Relaxed structures: Ba3GeO5

One point defect at a time was put into Ba3GeO5: O vacancy (next to 1 Ge); Ba vacancy (10-fold site); Ba vacancy (8-fold site). The perfect cell has 36 atoms. Its lattice was held, and the atoms relaxed.

Ba3GeO5 (I4/mcm), relaxed in LDA:
{"group": "I4/mcm", "cell": {"a": 7.136, "c": 11.49}, "sites": [["Ba", "4a", 0, 0, 0.25], ["Ba", "8h", 0.1798, 0.3202, 0], ["Ge", "4b", 0, 0.5, 0.25], ["O", "4c", 0, 0, 0], ["O", "16l", 0.1376, 0.3624, 0.3433]]}

A neutral O vacancy (next to 1 Ge) in Ba3GeO5 (I4/mcm), 36-atom cell, relaxed in LDA:
35
Lattice="-7.136 0 0 0 -7.136 0 0 0 11.4899" pbc="T T T"
Ba -2.274 -5.842 0.008
O -3.638 -3.556 0.211
O -7.124 -0.07 0.211
O -4.537 -6.16 1.769
O -0.942 -4.51 1.79
O -2.592 -0.969 1.769
Ge -6.966 -3.398 2.763
Ge -3.583 -0.015 2.848
Ba -0.05 -6.963 2.858
Ba -3.395 -3.618 2.858
O -2.607 -6.175 3.941
O -4.581 -1.013 3.885
O -6.191 -4.559 3.954
O -0.991 -2.623 3.954
Ba -4.855 -5.844 5.708
Ba -1.257 -4.825 5.703
Ba -5.863 -2.295 5.687
Ba -2.276 -1.287 5.708
O -0.007 -7.128 5.869
O -3.56 -3.575 5.869
O -6.149 -4.543 7.549
O -0.975 -2.581 7.549
O -4.562 -0.994 7.534
O -2.597 -6.165 7.55
Ba -3.579 -3.577 8.492
Ba -0.009 -0.011 8.492
Ge -0.002 -3.57 8.622
Ge -3.583 -0.015 8.611
O -4.571 -6.19 9.704
O -0.991 -4.559 9.686
O -6.168 -2.6 9.722
O -2.622 -1.003 9.704
Ba -5.866 -4.9 11.477
Ba -1.332 -2.298 11.477
Ba -4.861 -1.293 11.486

A neutral Ba vacancy (10-fold site) in Ba3GeO5 (I4/mcm), 36-atom cell, spin-polarized, relaxed in LDA:
{"group": "P422", "cell": {"a": 7.136, "c": 11.49}, "sites": [["Ba", "1b", 0, 0, 0.5], ["Ba", "1c", 0.5, 0.5, 0], ["Ba", "1d", 0.5, 0.5, 0.5], ["Ba", "8p", 0.1785, 0.3154, 0.7552], ["Ge", "2e", 0, 0.5, 0], ["Ge", "2f", 0, 0.5, 0.5], ["O", "2g", 0, 0, 0.2753], ["O", "2h", 0.5, 0.5, 0.2553], ["O", "8p", 0.1388, 0.3651, 0.4052], ["O", "8p", 0.1478, 0.3841, 0.0993]]}

A neutral Ba vacancy (8-fold site) in Ba3GeO5 (I4/mcm), 36-atom cell, spin-polarized, relaxed in LDA:
{"group": "Amm2", "cell": {"a": 11.49, "b": 10.092, "c": 10.092}, "sites": [["Ba", "2a", 0, 0, 0.1687], ["Ba", "2b", 0.5, 0, 0.3181], ["Ba", "2b", 0.5, 0, 0.6792], ["Ba", "4d", 0, 0.1779, 0.5042], ["Ba", "4e", 0.5, 0.1797, 0.0006], ["Ba", "8f", 0.2409, 0.2368, 0.7529], ["Ge", "4c", 0.2495, 0, 0.0042], ["Ge", "4c", 0.2516, 0, 0.4942], ["O", "4c", 0.156, 0, 0.3584], ["O", "4c", 0.1596, 0, 0.632], ["O", "4c", 0.3401, 0, 0.8621], ["O", "4c", 0.3519, 0, 0.134], ["O", "4d", 0, 0.2296, 0.2465], ["O", "4e", 0.5, 0.2449, 0.7488], ["O", "8f", 0.1628, 0.1426, 0.0134], ["O", "8f", 0.3476, 0.1361, 0.4947]]}
